Relaxed structures: NbRuAl2

In NbRuAl2, every Al atom was replaced by Si, Ga or Ge. Each began in the structure of NbRuAl2, and the atoms and the lattice relaxed within its symmetry.

NbRuGa2 (I-4m2), held on the lattice of NbRuAl2, relaxed in PBEsol:
{"group": "I-4m2", "cell": {"a": 3.947, "c": 7.684}, "sites": [["Ga", "2b", 0, 0, 0.5], ["Ga", "2c", 0, 0.5, 0.25], ["Nb", "2a", 0, 0, 0], ["Ru", "2d", 0, 0.5, 0.75]]}
